Relaxed structures: MgZnW2O8

In MgZnW2O8, one W atom in 4 (site 2 of 2) was replaced by Nb or Ta. All runs used one cell of 24 atoms, in which the atoms and the lattice relaxed.

Nb substituting for W (site 2 of 2) in MgZnW2O8 (P2), 1 in 4, spin-polarized, relaxed in PBE (VASP):
24
Lattice="-4.6695 0 -4.9833 4.8069 0 -5.0163 -4.7382 -5.8075 0.0165" pbc="T T T"
O -3.613 -5.191 -9.069
O -0.903 -0.63 -8.423
W -4.659 -4.77 -7.453
Zn -2.266 -1.9 -7.491
O -3.435 -3.663 -6.717
O -3.629 -0.63 -6.56
O 1.111 -0.616 -6.627
O -5.698 -5.155 -5.924
O -0.919 -5.191 -5.914
O -1.195 -2.208 -5.79
Mg -7.061 -3.865 -4.961
Mg -2.279 -3.865 -5.006
Nb 0.069 -1.095 -5
W -4.67 -1.031 -4.983
O -3.46 -2.171 -4.247
O 1.333 -2.208 -4.21
O -3.641 -5.155 -4.042
O -0.974 -0.616 -3.373
O -1.164 -3.639 -3.272
O -5.904 -3.663 -3.249
W -4.68 -4.77 -2.514
Zn -2.335 -1.846 -2.492
O -3.506 -3.639 -1.711
O -1.21 -2.171 -0.737

Ta substituting for W (site 2 of 2) in MgZnW2O8 (P2), 1 in 4, spin-polarized, relaxed in PBE (VASP):
24
Lattice="-4.6676 0 -4.9857 4.8126 0 -5.0259 -4.7401 -5.8032 0.0201" pbc="T T T"
O -3.604 -5.185 -9.074
O -0.897 -0.633 -8.437
W -4.643 -4.767 -7.477
Zn -2.261 -1.9 -7.499
O -3.432 -3.66 -6.724
O -3.625 -0.633 -6.561
O 1.122 -0.62 -6.643
O -5.684 -5.16 -5.926
O -0.918 -5.185 -5.923
O -1.196 -2.206 -5.794
Mg -7.057 -3.856 -4.964
Mg -2.278 -3.856 -5.008
W -4.668 -1.034 -4.986
Ta 0.073 -1.05 -5.006
O -3.462 -2.175 -4.249
O 1.341 -2.206 -4.218
O -3.651 -5.16 -4.045
O -0.977 -0.62 -3.368
O -1.166 -3.641 -3.271
O -5.904 -3.66 -3.248
W -4.692 -4.767 -2.495
Zn -2.334 -1.848 -2.493
O -3.501 -3.641 -1.715
O -1.206 -2.175 -0.737
